Relaxed structures: Zr3Co2Cu

In Zr3Co2Cu, every Co atom was replaced by Ni, Pd or Ir. Each began in the structure of Zr3Co2Cu, and the atoms and the lattice relaxed within its symmetry.

Zr3Co2Cu (Cmmm), relaxed in PBEsol (VASP):
{"group": "Cmmm", "cell": {"a": 4.488, "b": 13.366, "c": 3.174}, "sites": [["Co", "4j", 0, 0.1664, 0.5], ["Cu", "2c", 0, 0.5, 0.5], ["Zr", "2a", 0, 0, 0], ["Zr", "4i", 0, 0.3298, 0]]}

Zr3Co2Cu (Cmmm), relaxed in optB88-vdW (SIESTA):
{"group": "Cmmm", "cell": {"a": 4.522, "b": 13.452, "c": 3.195}, "sites": [["Co", "4j", 0, 0.1661, 0.5], ["Cu", "2c", 0, 0.5, 0.5], ["Zr", "2a", 0, 0, 0], ["Zr", "4i", 0, 0.3298, 0]]}

Zr3Ni2Cu (Cmmm), unstable to distortion according to a learned potential, relaxed in PBEsol (VASP):
{"group": "Cmmm", "cell": {"a": 4.466, "b": 13.575, "c": 3.204}, "sites": [["Cu", "2c", 0, 0.5, 0.5], ["Ni", "4j", 0, 0.1568, 0.5], ["Zr", "2a", 0, 0, 0], ["Zr", "4i", 0, 0.3289, 0]]}

Zr3Ni2Cu (Cmmm), unstable to distortion according to a learned potential, relaxed in optB88-vdW (SIESTA):
{"group": "Cmmm", "cell": {"a": 4.404, "b": 13.988, "c": 3.218}, "sites": [["Cu", "2c", 0, 0.5, 0.5], ["Ni", "4j", 0, 0.1481, 0.5], ["Zr", "2a", 0, 0, 0], ["Zr", "4i", 0, 0.3283, 0]]}

Zr3Pd2Cu (Cmmm), unstable to distortion according to a learned potential, relaxed in PBEsol (VASP):
{"group": "Cmmm", "cell": {"a": 4.472, "b": 13.573, "c": 3.487}, "sites": [["Cu", "2c", 0, 0.5, 0.5], ["Pd", "4j", 0, 0.1702, 0.5], ["Zr", "2a", 0, 0, 0], ["Zr", "4i", 0, 0.3377, 0]]}

Zr3Pd2Cu (Cmmm), unstable to distortion according to a learned potential, relaxed in optB88-vdW (SIESTA):
{"group": "Cmmm", "cell": {"a": 4.516, "b": 13.65, "c": 3.533}, "sites": [["Cu", "2c", 0, 0.5, 0.5], ["Pd", "4j", 0, 0.1675, 0.5], ["Zr", "2a", 0, 0, 0], ["Zr", "4i", 0, 0.3372, 0]]}

Zr3Ir2Cu (Cmmm), relaxed in PBEsol (VASP):
{"group": "Cmmm", "cell": {"a": 4.531, "b": 13.66, "c": 3.34}, "sites": [["Cu", "2c", 0, 0.5, 0.5], ["Ir", "4j", 0, 0.1663, 0.5], ["Zr", "2a", 0, 0, 0], ["Zr", "4i", 0, 0.3348, 0]]}

Zr3Ir2Cu (Cmmm), relaxed in optB88-vdW (SIESTA):
{"group": "Cmmm", "cell": {"a": 4.562, "b": 13.759, "c": 3.366}, "sites": [["Cu", "2c", 0, 0.5, 0.5], ["Ir", "4j", 0, 0.166, 0.5], ["Zr", "2a", 0, 0, 0], ["Zr", "4i", 0, 0.335, 0]]}

Zr3Pd2Cu (Cmmm), held on the lattice of Zr3Co2Cu, relaxed in r2SCAN (VASP):
{"group": "Cmmm", "cell": {"a": 4.524, "b": 13.506, "c": 3.195}, "sites": [["Cu", "2c", 0, 0.5, 0.5], ["Pd", "4j", 0, 0.1718, 0.5], ["Zr", "2a", 0, 0, 0], ["Zr", "4i", 0, 0.3402, 0]]}

Zr3Pd2Cu (Cmmm), held on the lattice of Zr3Co2Cu, relaxed in PBEsol (VASP):
{"group": "Cmmm", "cell": {"a": 4.488, "b": 13.366, "c": 3.174}, "sites": [["Cu", "2c", 0, 0.5, 0.5], ["Pd", "4j", 0, 0.1725, 0.5], ["Zr", "2a", 0, 0, 0], ["Zr", "4i", 0, 0.3405, 0]]}

Zr3Pd2Cu (Cmmm), held on the lattice of Zr3Co2Cu, relaxed in optB88-vdW (SIESTA):
{"group": "Cmmm", "cell": {"a": 4.52, "b": 13.455, "c": 3.195}, "sites": [["Cu", "2c", 0, 0.5, 0.5], ["Pd", "4j", 0, 0.1713, 0.5], ["Zr", "2a", 0, 0, 0], ["Zr", "4i", 0, 0.3404, 0]]}
